Relaxed structures: Hg5ZnSeTe5

In Hg5ZnSeTe5, one Te atom in 15 (site 2 of 5) was replaced by S or Br. All runs used one cell of 36 atoms, in which the atoms and the lattice relaxed.

S substituting for Te (site 2 of 5) in Hg5ZnSeTe5 (P1), 1 in 15, relaxed in r2SCAN:
36
Lattice="2.0756 4.508 -8.7926 -9.9008 -2.2534 -0.0096 -2.0752 9.0106 8.7899" pbc="T T T"
Hg -7.596 2.256 -8.652
S -6.869 2.253 -6.186
Hg -5.379 4.344 -5.881
Se -0.526 2.28 -4.773
Se -0.525 6.726 -4.793
Hg 1.027 4.499 -4.472
Te -4.246 4.453 -3.283
Te -4.211 9.008 -3.225
Hg -2.564 6.704 -3.053
Hg -2.491 2.251 -2.937
Te -7.618 2.256 -1.91
Te -7.628 6.76 -1.877
Zn -6.197 0.005 -1.475
Zn -6.203 4.509 -1.495
Zn -6.203 9.011 -1.473
Te -1.567 6.759 -0.398
Te -1.479 11.309 -0.353
Te -1.485 2.213 -0.316
Hg -9.78 2.279 -0.115
Hg -9.787 6.735 -0.083
Te -5.314 -0.032 1.033
Te -5.277 4.509 1.006
Te -5.318 9.038 1.041
Hg -3.666 2.235 1.506
Hg -3.655 6.784 1.539
Hg -3.607 11.254 1.496
Te -8.936 2.219 2.567
Te -8.964 6.796 2.603
Hg -7.463 9.167 2.913
Hg -7.338 4.519 2.954
Se -2.667 6.765 4.053
Hg -1.195 4.515 4.403
Hg -1.198 9.006 4.481
Te -6.332 9.065 5.513
Hg -4.683 6.807 5.846
Te -9.711 6.76 6.983

S substituting for Te (site 2 of 5) in Hg5ZnSeTe5 (P1), 1 in 15, relaxed in PBEsol:
36
Lattice="2.0555 4.469 -8.7143 -9.8052 -2.2332 -0.0091 -2.0557 8.931 8.7106" pbc="T T T"
Hg -7.534 2.235 -8.572
S -6.801 2.234 -6.133
Hg -5.324 4.304 -5.828
Se -0.519 6.666 -4.75
Se -0.514 2.26 -4.73
Hg 1.025 4.463 -4.437
Te -4.206 4.416 -3.254
Te -4.17 8.93 -3.198
Hg -2.539 6.649 -3.022
Hg -2.47 2.232 -2.921
Te -7.549 2.236 -1.893
Te -7.56 6.701 -1.862
Zn -6.141 0.005 -1.46
Zn -6.148 4.47 -1.479
Zn -6.148 8.934 -1.461
Te -1.552 6.699 -0.393
Te -1.473 11.21 -0.352
Te -1.475 2.193 -0.317
Hg -9.691 2.254 -0.109
Hg -9.7 6.683 -0.08
Te -5.261 -0.032 1.028
Te -5.224 4.469 1.001
Te -5.266 8.959 1.032
Hg -3.628 2.215 1.495
Hg -3.62 6.724 1.523
Hg -3.576 11.156 1.491
Te -8.846 2.198 2.545
Te -8.871 6.737 2.578
Hg -7.265 4.477 2.926
Hg -7.387 9.091 2.887
Se -2.636 6.706 4.012
Hg -1.182 4.472 4.364
Hg -1.179 8.927 4.436
Te -6.27 8.984 5.463
Hg -4.632 6.746 5.783
Te -9.623 6.701 6.921

Br substituting for Te (site 2 of 5) in Hg5ZnSeTe5 (P1), 1 in 15, relaxed in r2SCAN:
36
Lattice="2.0994 4.5505 -8.8348 -9.966 -2.2349 0.0223 -2.1551 9.1028 8.8224" pbc="T T T"
Br -6.853 2.292 -6.202
Hg -5.162 4.787 -5.867
Se -0.536 2.256 -4.75
Se -0.615 6.834 -4.795
Hg 0.712 4.586 -4.245
Te -4.304 9.131 -3.265
Te -4.264 4.516 -3.234
Hg -2.652 6.854 -3.009
Hg -2.51 2.297 -2.923
Te -7.645 2.305 -1.883
Te -7.689 6.845 -1.872
Zn -6.273 0.021 -1.507
Zn -6.264 4.6 -1.491
Zn -6.28 9.105 -1.503
Te -1.572 6.801 -0.387
Te -1.514 2.291 -0.286
Te -1.563 11.33 -0.329
Hg -9.801 2.359 -0.09
Hg -9.847 6.809 -0.089
Te -5.3 -0.011 0.982
Te -5.335 4.585 1.005
Te -5.306 9.141 0.981
Hg -3.737 2.309 1.524
Hg -3.683 6.86 1.536
Hg -3.687 11.425 1.572
Te -9.084 2.301 2.631
Te -9.11 6.865 2.633
Hg -7.447 4.598 2.92
Hg -7.292 8.946 2.935
Se -2.758 6.833 4.084
Hg -1.315 4.586 4.472
Hg -1.284 9.062 4.517
Te -6.417 9.167 5.592
Hg -4.772 6.882 5.899
Te -9.797 6.834 7.021
Hg -2.109 9.089 8.617

Br substituting for Te (site 2 of 5) in Hg5ZnSeTe5 (P1), 1 in 15, relaxed in PBEsol:
36
Lattice="2.0984 4.5133 -8.7486 -9.8753 -2.2581 0.021 -2.0947 9.0198 8.746" pbc="T T T"
Br -6.787 2.251 -6.13
Hg -5.119 4.671 -5.809
Se -0.514 2.241 -4.711
Se -0.569 6.778 -4.747
Hg 0.758 4.536 -4.224
Te -4.201 4.457 -3.198
Te -4.213 9.03 -3.225
Hg -2.589 6.754 -2.985
Hg -2.474 2.244 -2.909
Te -7.562 2.268 -1.856
Te -7.593 6.766 -1.847
Zn -6.211 -0.002 -1.486
Zn -6.188 4.536 -1.469
Zn -6.184 8.999 -1.484
Te -1.535 6.76 -0.379
Te -1.498 2.288 -0.285
Te -1.504 11.254 -0.319
Hg -9.712 2.298 -0.088
Hg -9.737 6.722 -0.077
Te -5.247 -0.033 0.981
Te -5.256 4.52 1.005
Te -5.218 9.037 0.982
Hg -3.686 2.246 1.515
Hg -3.621 6.763 1.529
Hg -3.607 11.279 1.561
Te -8.978 2.257 2.605
Te -8.982 6.772 2.613
Hg -7.339 4.517 2.903
Hg -7.189 8.846 2.923
Se -2.689 6.771 4.045
Hg -1.265 4.528 4.425
Hg -1.221 8.973 4.474
Te -6.307 9.065 5.55
Hg -4.684 6.783 5.834
Te -9.673 6.753 6.96
Hg -11.917 6.762 8.591
